Relaxed structures: CrSnO2

One point defect at a time was put into CrSnO2: O vacancy; Cr vacancy; Sn vacancy. The perfect cell has 28 atoms. Its lattice was held, and the atoms relaxed.

A neutral O vacancy in CrSnO2 (R-3m), 28-atom cell, spin-polarized, relaxed in r2SCAN:
{"group": "R3", "cell": {"a": 8.092, "c": 19.641}, "sites": [["Cr", "3a", 0, 0, 0.4295], ["Cr", "9b", 0.0456, 0.8118, 0.0961], ["Cr", "9b", 0.14, 0.4245, 0.4297], ["O", "3a", 0, 0, 0.0485], ["O", "9b", 0.0469, 0.812, 0.4795], ["O", "9b", 0.0475, 0.8145, 0.7158], ["O", "9b", 0.142, 0.4272, 0.0464], ["O", "9b", 0.1422, 0.4301, 0.813], ["Sn", "3a", 0, 0, 0.8918], ["Sn", "9b", 0.0547, 0.8126, 0.5958], ["Sn", "9b", 0.145, 0.4241, 0.9301]]}

A neutral O vacancy in CrSnO2 (R-3m), 28-atom cell, spin-polarized, relaxed in PBEsol:
{"group": "R3", "cell": {"a": 8.065, "c": 19.558}, "sites": [["Cr", "3a", 0, 0, 0.8581], ["Cr", "9b", 0.0461, 0.8123, 0.5248], ["Cr", "9b", 0.1423, 0.4274, 0.8589], ["O", "3a", 0, 0, 0.4777], ["O", "9b", 0.0462, 0.8117, 0.9076], ["O", "9b", 0.0474, 0.8148, 0.1455], ["O", "9b", 0.1416, 0.4268, 0.4763], ["O", "9b", 0.1429, 0.4307, 0.241], ["Sn", "3a", 0, 0, 0.3137], ["Sn", "9b", 0.056, 0.8125, 0.024], ["Sn", "9b", 0.1449, 0.4222, 0.3589]]}

A neutral Cr vacancy in CrSnO2 (R-3m), 28-atom cell, spin-polarized, relaxed in r2SCAN:
{"group": "R-3", "cell": {"a": 8.092, "c": 19.641}, "sites": [["Cr", "18f", 0.0482, 0.8081, 0.667], ["O", "6c", 0, 0, 0.3831], ["O", "18f", 0.0452, 0.8084, 0.2823], ["O", "18f", 0.055, 0.7818, 0.0538], ["Sn", "3b", 0, 0, 0.5], ["Sn", "18f", 0.0469, 0.808, 0.1604]]}

A neutral Cr vacancy in CrSnO2 (R-3m), 28-atom cell, spin-polarized, relaxed in PBEsol:
{"group": "R-3", "cell": {"a": 8.065, "c": 19.558}, "sites": [["Cr", "18f", 0.0491, 0.8079, 0.667], ["O", "6c", 0, 0, 0.3812], ["O", "18f", 0.0461, 0.8089, 0.2832], ["O", "18f", 0.056, 0.779, 0.0516], ["Sn", "3b", 0, 0, 0.5], ["Sn", "18f", 0.0474, 0.8083, 0.1615]]}

A neutral Sn vacancy in CrSnO2 (R-3m), 28-atom cell, spin-polarized, relaxed in r2SCAN:
{"group": "R-3", "cell": {"a": 8.092, "c": 19.641}, "sites": [["Cr", "3b", 0, 0, 0.5], ["Cr", "18f", 0.0471, 0.8129, 0.1666], ["O", "6c", 0, 0, 0.1196], ["O", "18f", 0.0493, 0.8097, 0.782], ["O", "18f", 0.0496, 0.812, 0.5509], ["Sn", "18f", 0.0778, 0.8234, 0.6656]]}

A neutral Sn vacancy in CrSnO2 (R-3m), 28-atom cell, spin-polarized, relaxed in PBEsol:
{"group": "R-3", "cell": {"a": 8.065, "c": 19.558}, "sites": [["Cr", "3b", 0, 0, 0.5], ["Cr", "18f", 0.0475, 0.8127, 0.1663], ["O", "6c", 0, 0, 0.1213], ["O", "18f", 0.0485, 0.8102, 0.5491], ["O", "18f", 0.0492, 0.8091, 0.7836], ["Sn", "18f", 0.0691, 0.8171, 0.6659]]}
